Relaxed structures: NbCo2Te3

Sheets with different numbers of layers were taken from layered NbCo2Te3, stacked as in the bulk. Each sheet stands free in vacuum, and its atoms and in-plane lattice relaxed.

A sheet of NbCo2Te3 (P21/m), 1 layer, spin-polarized, relaxed in rVV10:
12
Lattice="10.725 0 0 0 3.7464 0 0 0 16.9643" pbc="T T F"
Te 4.618 0.937 6.503
Te 1.088 2.81 6.534
Te 8.163 2.81 6.71
Co 3.374 2.81 7.78
Nb 5.942 2.81 8.397
Co 8.288 0.937 8.497
Co 10.069 2.81 8.468
Nb 1.69 0.937 8.567
Co 4.259 0.937 9.184
Te 10.194 0.937 10.254
Te 6.544 0.937 10.43
Te 3.014 2.81 10.461

A sheet of NbCo2Te3 (P21/m), 1 layer, spin-polarized, relaxed in r2SCAN+rVV10:
12
Lattice="10.624 0 0 0 3.7422 0 0 0 16.9643" pbc="T T F"
Te 4.561 0.936 6.593
Te 1.067 2.807 6.572
Te 8.058 2.807 6.721
Co 3.32 2.807 7.793
Nb 5.9 2.807 8.408
Co 8.239 0.936 8.503
Co 9.946 2.807 8.461
Nb 1.66 0.936 8.557
Co 4.241 0.936 9.171
Te 10.127 0.936 10.243
Te 6.493 0.936 10.392
Te 2.999 2.807 10.371

A sheet of NbCo2Te3 (P21/m), 2 layers, spin-polarized, relaxed in rVV10:
24
Lattice="10.738 0 0 0 3.7646 0 0 0 23.891" pbc="T T F"
Te 4.607 0.941 6.504
Te 1.074 2.823 6.489
Te 8.141 2.823 6.703
Co 3.359 2.823 7.754
Nb 5.928 2.823 8.397
Co 10.068 2.823 8.428
Nb 1.667 0.941 8.512
Co 8.263 0.941 8.479
Co 4.243 0.941 9.182
Te 10.189 0.941 10.198
Te 6.533 0.941 10.422
Te 2.97 2.823 10.405
Te 1.575 0.941 13.486
Te 8.75 2.823 13.469
Te 5.094 2.823 13.693
Co 0.302 2.823 14.709
Nb 2.878 2.823 15.379
Co 7.02 2.823 15.412
Co 5.215 0.941 15.463
Nb 9.355 0.941 15.494
Co 1.186 0.941 16.137
Te 7.142 0.941 17.188
Te 3.471 0.941 17.402
Te 10.676 2.823 17.387

A sheet of NbCo2Te3 (P21/m), 2 layers, spin-polarized, relaxed in r2SCAN+rVV10:
24
Lattice="10.6216 0 0 0 3.7455 0 0 0 23.891" pbc="T T F"
Te 1.059 2.809 6.542
Te 4.545 0.936 6.585
Te 8.028 2.809 6.709
Co 3.304 2.809 7.785
Nb 5.878 2.809 8.407
Co 9.933 2.809 8.434
Nb 1.646 0.936 8.527
Co 8.213 0.936 8.491
Co 4.218 0.936 9.177
Te 10.112 0.936 10.208
Te 6.473 0.936 10.391
Te 2.967 2.809 10.359
Te 1.529 0.936 13.532
Te 8.644 2.809 13.5
Te 5.005 2.809 13.683
Co 0.277 2.809 14.714
Nb 2.849 2.809 15.364
Co 6.904 2.809 15.4
Co 5.184 0.936 15.457
Nb 9.239 0.936 15.484
Co 1.192 0.936 16.106
Te 7.09 0.936 17.182
Te 3.437 0.936 17.349
Te 10.573 2.809 17.306
